Relaxed structures: Fe2SSe

In Fe2SSe, every S atom was replaced by O or Te. Each began in the structure of Fe2SSe, and the atoms and the lattice relaxed within its symmetry.

Fe2SSe (P4mm), relaxed in rVV10 (doubtful):
{"group": "P4mm", "cell": {"a": 3.662, "c": 5.229}, "sites": [["Fe", "2c", 0, 0.5, 0.0129], ["S", "1b", 0.5, 0.5, 0.2366], ["Se", "1a", 0, 0, 0.7376]]}

Fe2TeSe (P4mm), spin-polarized, not the ground state, relaxed in rVV10:
{"group": "P4mm", "cell": {"a": 3.748, "c": 5.85}, "sites": [["Fe", "2c", 0, 0.5, 0.9877], ["Se", "1a", 0, 0, 0.752], ["Te", "1b", 0.5, 0.5, 0.2725]]}
